Tetragonal SbICl6 from first principles

SbICl6 was derived from PICl6 (P-421m) by replacing P by Sb.

How was it computed?
HSE06+D3: hybrid DFT (VASP), gave the structure
r2SCAN+D3(BJ): meta-GGA DFT (VASP), relaxed for itself
SevenNet-l3i5+D3(BJ): machine-learned potential, relaxed for itself

Computing times, on virtual CPUs of a shared Intel Xeon server
Method | k-points | One run
HSE06+D3 (VASP) | 2×2×3 | 6.6 min on 12 CPUs
r2SCAN+D3(BJ) (VASP) | 3×3×5 | 4.5 min on 2 CPUs
r2SCAN+rVV10 (VASP) | 3×3×5 | 9.8 min on 1 CPU
r2SCAN-L (VASP) | 3×3×5 | 28 min on 2 CPUs
M08-SO (VASP) | 2×2×3 | 7 min on 12 CPUs
SevenNet-l3i5+D3(BJ) | n/a | under 1 s on 1 CPU
One run is the wall time to compute the 16-atom cell from scratch, at fixed geometry with those k-points, plus any analysis of its bands, orbitals and charges, which differs between methods. Semilocal runs correct the energies, forces and stresses of HSE06+D3 (VASP) for a coarse k-mesh, and a single run's time leaves them out.

A machine-learned potential finds that this structure, once disturbed, distorts and gains at least 74 meV per atom. Spin-orbit coupling is left out of the properties listed below, though the crystal holds I and Sb. The formation energy's elemental references include the I2 molecule. HSE06+D3 (VASP): In tests on layered crystals, this functional mostly had a layer's own lattice within 1%, but put the layers 2 to 3% too far apart. The HSE06+D3 k-mesh is coarse, which can put its gap about 0.05 eV off.

Where are the atoms?
{"space_group": "P-421m (No. 113)", "abc_angstrom": [9.734, 9.734, 5.861], "angles": [90, 90, 90], "sites": [["Sb", "2a", 0, 0, 0], ["Cl", "4e", 0.3156, 0.1844, 0.3177], ["Cl", "8f", 0.1604, 0.0852, 0.762], ["I", "2c", 0.5, 0, 0.313]]}

What does the calculation predict?
Band gap (eV): HSE06+D3 gives 1.42, r2SCAN+D3(BJ) gives 0.82
Formation energy (eV/atom): r2SCAN+D3(BJ) gives −0.650, SevenNet-l3i5+D3(BJ) gives −0.645
Volume per atom (Å³): HSE06+D3 gives 34.71, r2SCAN+D3(BJ) gives 32.18, SevenNet-l3i5+D3(BJ) gives 33.26
Bulk modulus (GPa): SevenNet-l3i5+D3(BJ) gives 7

In HSE06+D3 the gap is nearly direct; the valence edge is mainly I p and Cl p; the conduction edge is mainly Cl p and Sb s. M08-SO typically makes a semiconductor's gap 1.7 eV too wide. The hybrid M08-SO in the program VASP disagrees on the band gap, giving 4.02 eV.

What is known of its stability?
At 0 K, SevenNet-l3i5+D3(BJ) finds a vibration that is very soft or unstable.